Relaxed structures: FeMg3S8

Biaxial strain was applied to FeMg3S8 in the (11-20) plane. Positive strain is tensile. Indices refer to the conventional cell of the ordered crystal (R-3). On the cubic axes of the simpler crystal in which Fe and Mg aren't told apart, (11-20) is of the type {110}. The atoms and the rest of the lattice relaxed, so that the only stress is the imposed one.

FeMg3S8 (R-3), -1.5% biaxial strain in the (11-20) plane, relaxed in PBEsol (VASP):
{"group": "P-1", "cell": {"a": 5.777, "b": 5.849, "c": 5.858, "alpha": 91.24, "beta": 90.3, "gamma": 90.21}, "sites": [["Fe", "1a", 0, 0, 0], ["Mg", "1e", 0.5, 0.5, 0], ["Mg", "1f", 0.5, 0, 0.5], ["Mg", "1g", 0, 0.5, 0.5], ["S", "2i", 0.0897, 0.0936, 0.6326], ["S", "2i", 0.0931, 0.3708, 0.0902], ["S", "2i", 0.37, 0.9099, 0.0913], ["S", "2i", 0.4003, 0.6041, 0.6039]]}

FeMg3S8 (R-3), -3% biaxial strain in the (11-20) plane, relaxed in PBEsol (VASP):
{"group": "P-1", "cell": {"a": 5.689, "b": 5.836, "c": 5.856, "alpha": 92.8, "beta": 90.34, "gamma": 90.17}, "sites": [["Fe", "1a", 0, 0, 0], ["Mg", "1e", 0.5, 0.5, 0], ["Mg", "1f", 0.5, 0, 0.5], ["Mg", "1g", 0, 0.5, 0.5], ["S", "2i", 0.0885, 0.0954, 0.6349], ["S", "2i", 0.0942, 0.3723, 0.09], ["S", "2i", 0.3707, 0.9106, 0.0908], ["S", "2i", 0.4022, 0.607, 0.6068]]}

FeMg3S8 (R-3), -4.5% biaxial strain in the (11-20) plane, relaxed in PBEsol (VASP):
{"group": "P-1", "cell": {"a": 5.601, "b": 5.825, "c": 5.859, "alpha": 94.41, "beta": 90.37, "gamma": 90.13}, "sites": [["Fe", "1a", 0, 0, 0], ["Mg", "1e", 0.5, 0.5, 0], ["Mg", "1f", 0.5, 0, 0.5], ["Mg", "1g", 0, 0.5, 0.5], ["S", "2i", 0.087, 0.0974, 0.6374], ["S", "2i", 0.0951, 0.3739, 0.0898], ["S", "2i", 0.3716, 0.9112, 0.0902], ["S", "2i", 0.4044, 0.61, 0.6099]]}

FeMg3S8 (R-3), -4.5% biaxial strain in the (11-20) plane, other dimensions held, relaxed in PBEsol (VASP):
{"group": "P-1", "cell": {"a": 5.601, "b": 5.733, "c": 5.733, "alpha": 92.38, "beta": 90.25, "gamma": 90.25}, "sites": [["Fe", "1a", 0, 0, 0], ["Mg", "1e", 0.5, 0.5, 0], ["Mg", "1f", 0.5, 0, 0.5], ["Mg", "1g", 0, 0.5, 0.5], ["S", "2i", 0.0903, 0.6344, 0.097], ["S", "2i", 0.0952, 0.0919, 0.3718], ["S", "2i", 0.3706, 0.0924, 0.9085], ["S", "2i", 0.4012, 0.6074, 0.6077]]}
